Relaxed structures: Cd2ZnTe3

In Cd2ZnTe3, every Te atom was replaced by S or Se. Each began in the structure of Cd2ZnTe3, and the atoms and the lattice relaxed within its symmetry.

Cd2ZnTe3 (I-4m2), relaxed in PBE+D3(BJ) (CP2K):
{"group": "I-4m2", "cell": {"a": 4.521, "c": 19.299}, "sites": [["Cd", "4e", 0, 0, 0.3375], ["Te", "2d", 0, 0.5, 0.75], ["Te", "4f", 0, 0.5, 0.0745], ["Zn", "2a", 0, 0, 0]]}

Cd2ZnS3 (I-4m2), relaxed in PBE (VASP):
{"group": "I-4m2", "cell": {"a": 4.059, "c": 17.472}, "sites": [["Cd", "4e", 0, 0, 0.3387], ["S", "2d", 0, 0.5, 0.75], ["S", "4f", 0, 0.5, 0.0723], ["Zn", "2a", 0, 0, 0]]}

Cd2ZnSe3 (I-4m2), relaxed in PBE (VASP):
{"group": "I-4m2", "cell": {"a": 4.262, "c": 18.251}, "sites": [["Cd", "4e", 0, 0, 0.3381], ["Se", "2d", 0, 0.5, 0.75], ["Se", "4f", 0, 0.5, 0.0733], ["Zn", "2a", 0, 0, 0]]}

Cd2ZnSe3 (I-4m2), relaxed in PBE+D3(BJ) (CP2K):
{"group": "I-4m2", "cell": {"a": 4.218, "c": 18.095}, "sites": [["Cd", "4e", 0, 0, 0.3383], ["Se", "2d", 0, 0.5, 0.75], ["Se", "4f", 0, 0.5, 0.073], ["Zn", "2a", 0, 0, 0]]}
